Computed properties of HgMnSeTe (P3m1)

This crystal was derived from HgZnSTe (P3m1; itself made from ZnTe by substitution) by replacing S by Se, then replacing Zn by Mn.

Method
The geometry is from PBEsol (GPAW, 550 eV cutoff) under symmetry constraints. Single-point runs followed with the hybrid PBE0 (VASP). Values from PW91+U (VASP; U = 3.9 eV on Mn d, U = 5 eV on Zn d) follow a separate relaxation.

Computing times, on virtual CPUs of a shared server
Method | k-points | One run
PBEsol (GPAW) | 8×8×4 | 92 s on 2 CPUs
PW91+U (VASP) | 8×8×4 | not given
PBE0 (VASP) | 4×4×2 | not given
One run is the wall time to compute the 4-atom cell from scratch, at fixed geometry with those k-points, plus any analysis of its bands, orbitals and charges, which differs between methods.

Spin-orbit coupling is left out of the properties listed below, though the crystal holds Hg and Te. The formation energy's elemental references include antiferromagnetic fcc Mn. The spins were started parallel, and another order may lie lower.

Properties
Property | Method and value
Band gap (eV) | PBEsol gives 0.00, PBE0 gives 1.49, PW91+U gives 0.00
Formation energy (eV/atom) | PBEsol gives −0.095
Spin moment per atom (μB) | PBEsol gives 1.25, PBE0 gives 1.25, PW91+U gives 1.25
Volume per atom (Å³) | PBEsol gives 29.12, PW91+U gives 31.85

It has no band gap in PBEsol. Local-orbital LDA in the program SIESTA disagrees on the formation energy, giving 0.080 eV/atom. The machine-learned potential MACE-MPA-0 disagrees on the formation energy, giving −0.259 eV/atom.

Stability
At 0 K, PBEsol finds no imaginary vibration at the zone centre, though local-orbital LDA in the program SIESTA finds a vibration that is very soft or unstable.

Structure
The crystal is trigonal (P3m1). Its primitive cell in extended XYZ format, in Å:
4
Lattice="4.3672 0 0 -2.1836 3.7821 0 0 0 7.0518" pbc="T T T"
Se 0 2.521 2.812
Mn 2.184 1.261 3.339
Te 2.184 1.261 6.034
Hg 0 2.521 0.156